Relaxed structures: NbIrNi4

One point defect at a time was put into NbIrNi4: Ni vacancy; Ir-on-Nb antisite; Nb-on-Ir antisite. The perfect cell has 24 atoms. Its lattice was held, and the atoms relaxed.

NbIrNi4 (F-43m), relaxed in PBEsol:
{"group": "F-43m", "cell": {"a": 6.576}, "sites": [["Ir", "4d", 0.25, 0.25, 0.75], ["Nb", "4a", 0, 0, 0], ["Ni", "16e", 0.1245, 0.1245, 0.3755]]}

A neutral Ni vacancy in NbIrNi4 (F-43m), 24-atom cell, spin-polarized, relaxed in PBEsol:
{"group": "R3m", "cell": {"a": 9.3, "c": 11.39}, "sites": [["Ir", "3a", 0, 0, 0.2518], ["Ir", "9b", 0.168, 0.3359, 0.5832], ["Nb", "3a", 0, 0, 0.9983], ["Nb", "9b", 0.0032, 0.5016, 0.0003], ["Ni", "9b", 0.083, 0.166, 0.7819], ["Ni", "9b", 0.1644, 0.0822, 0.4687], ["Ni", "9b", 0.1667, 0.3333, 0.9577], ["Ni", "18c", 0.083, 0.4155, 0.7916]]}

A neutral Ir-on-Nb antisite in NbIrNi4 (F-43m), 24-atom cell, spin-polarized, relaxed in PBEsol:
{"group": "P-43m", "cell": {"a": 6.576}, "sites": [["Ir", "1a", 0, 0, 0], ["Ir", "4e", 0.2481, 0.2481, 0.7519], ["Nb", "3c", 0, 0.5, 0.5], ["Ni", "4e", 0.3754, 0.3754, 0.3754], ["Ni", "12i", 0.1242, 0.1242, 0.3744]]}

A neutral Nb-on-Ir antisite in NbIrNi4 (F-43m), 24-atom cell, relaxed in PBEsol:
{"group": "P-43m", "cell": {"a": 6.576}, "sites": [["Ir", "3c", 0, 0.5, 0.5], ["Nb", "1a", 0, 0, 0], ["Nb", "4e", 0.2609, 0.2609, 0.2609], ["Ni", "4e", 0.3739, 0.3739, 0.6261], ["Ni", "12i", 0.1234, 0.1234, 0.628]]}
